Relaxed structures: ZrTe2

Biaxial strain was applied to ZrTe2 in the (0001) plane. Positive strain is tensile. The atoms and the rest of the lattice relaxed, so that the only stress is the imposed one.

ZrTe2 (P-3m1), -0.75% biaxial strain in the (0001) plane, relaxed in PBE+D3(BJ) (VASP):
{"group": "P-3m1", "cell": {"a": 3.846, "c": 6.566}, "sites": [["Te", "2d", "1/3", "2/3", 0.28], ["Zr", "1a", 0, 0, 0]]}

ZrTe2 (P-3m1), +0.75% biaxial strain in the (0001) plane, relaxed in PBE+D3(BJ) (VASP):
{"group": "P-3m1", "cell": {"a": 3.905, "c": 6.518}, "sites": [["Te", "2d", "1/3", "2/3", 0.2779], ["Zr", "1a", 0, 0, 0]]}

ZrTe2 (P-3m1), +1.5% biaxial strain in the (0001) plane, relaxed in PBE+D3(BJ) (VASP):
{"group": "P-3m1", "cell": {"a": 3.934, "c": 6.495}, "sites": [["Te", "2d", "1/3", "2/3", 0.2768], ["Zr", "1a", 0, 0, 0]]}

ZrTe2 (P-3m1), +1.5% biaxial strain in the (0001) plane, other dimensions held, relaxed in PBE+D3(BJ) (VASP):
{"group": "P-3m1", "cell": {"a": 3.934, "c": 6.541}, "sites": [["Te", "2d", "1/3", "2/3", 0.2754], ["Zr", "1a", 0, 0, 0]]}
